Relaxed structures: Li2GaAlO4

Films of Li2GaAlO4 with (010) faces were cut to different thicknesses. Each has the bulk's composition, and bare surfaces. Indices refer to the conventional cell of the ordered crystal (C2/m). On the hexagonal axes of the simpler crystal in which Al and Ga aren't told apart, (010) is of the type {11-20}. The in-plane lattice was held at the bulk's, and all atoms relaxed.

Li2GaAlO4 (C2/m), relaxed in PBE (VASP):
{"group": "C2/m", "cell": {"a": 9.796, "b": 2.885, "c": 5.015, "beta": 99.67}, "sites": [["Al", "2b", 0, 0.5, 0], ["Ga", "2c", 0, 0, 0.5], ["Li", "4i", 0.2496, 0, 0.2453], ["O", "4i", 0.1089, 0, 0.879], ["O", "4i", 0.1114, 0.5, 0.3591]]}

The (010) surface of Li2GaAlO4 (C2/m), 4.3 Å film, relaxed in PBE (VASP):
24
Lattice="5.0152 0 0 -1.6463 9.6564 0 0 0 15.8851" pbc="T T F"
O 1.454 0.944 6.461
O 0.152 3.854 6.537
O 3.217 5.802 6.537
O 1.915 8.712 6.461
Li 3.695 2.53 6.605
Ga 1.684 4.828 6.607
Li -0.326 7.126 6.605
Al 0 0 6.691
Ga 2.508 0 7.943
O 4.2 1.181 7.943
Li 1.02 2.339 7.943
O 2.692 3.623 7.943
Al -0.823 4.828 7.943
O 0.677 6.033 7.943
Li 2.349 7.317 7.943
O -0.831 8.475 7.943
Al 0 0 9.194
Li 3.695 2.53 9.28
O 0.152 3.854 9.348
Ga 1.684 4.828 9.278
O 3.217 5.802 9.348
Li -0.326 7.126 9.28
O 1.454 0.944 9.424
O 1.915 8.712 9.424

The (010) surface of Li2GaAlO4 (C2/m), 5.8 Å film, relaxed in PBE (VASP):
32
Lattice="5.0152 0 0 -1.6463 9.6564 0 0 0 17.3276" pbc="T T F"
O 1.378 1.016 6.262
O 1.991 8.64 6.262
O 0.161 3.81 6.645
O 3.208 5.846 6.645
Al 0 0 6.673
Li 3.733 2.586 6.68
Li -0.364 7.07 6.68
Ga 1.684 4.828 6.868
Ga 2.508 0 7.396
Li 1.023 2.412 7.811
Li 2.346 7.245 7.811
O 4.103 1.054 7.853
Al -0.823 4.828 7.889
O -0.734 8.602 7.853
O 2.719 3.64 7.983
O 0.65 6.016 7.983
O 1.473 1.188 9.344
O 1.896 8.468 9.344
Al 0 0 9.439
Li 3.169 2.416 9.516
O 0.089 3.774 9.474
O 3.28 5.883 9.474
Li 0.2 7.24 9.516
Ga 1.684 4.828 9.931
Ga 2.508 0 10.46
Li 0.46 2.242 10.648
Li 2.909 7.415 10.648
O 4.031 1.018 10.683
Al -0.823 4.828 10.655
O -0.662 8.638 10.683
O 2.815 3.812 11.065
O 0.554 5.844 11.065

The (010) surface of Li2GaAlO4 (C2/m), 7.2 Å film, relaxed in PBE (VASP):
40
Lattice="5.0152 0 0 -1.6463 9.6564 0 0 0 18.7701" pbc="T T F"
O 1.441 0.956 6.433
O 1.928 8.7 6.433
O 0.136 3.819 6.562
Ga 1.684 4.828 6.639
O 3.233 5.837 6.562
Al 0 0 6.75
Li 3.666 2.527 6.654
Li -0.297 7.13 6.654
Ga 2.508 0 7.787
Li 0.956 2.372 7.827
Li 2.413 7.284 7.827
O 2.64 3.66 7.913
Al -0.823 4.828 7.897
O 0.729 5.996 7.913
O 4.212 1.133 7.966
O -0.843 8.523 7.966
Al 0 0 9.385
O 1.604 1.021 9.385
Li 3.371 2.357 9.385
O 0.024 3.848 9.385
Ga 1.684 4.828 9.385
O 3.345 5.809 9.385
Li -0.002 7.299 9.385
O 1.765 8.635 9.385
O 4.212 1.133 10.804
O -0.843 8.523 10.804
Li 0.956 2.372 10.943
O 2.64 3.66 10.857
Al -0.823 4.828 10.873
O 0.729 5.996 10.857
Li 2.413 7.284 10.943
Ga 2.508 0 10.983
Al 0 0 12.02
Li 3.666 2.527 12.116
Ga 1.684 4.828 12.131
Li -0.297 7.13 12.116
O 0.136 3.819 12.208
O 3.233 5.837 12.208
O 1.441 0.956 12.337
O 1.928 8.7 12.337
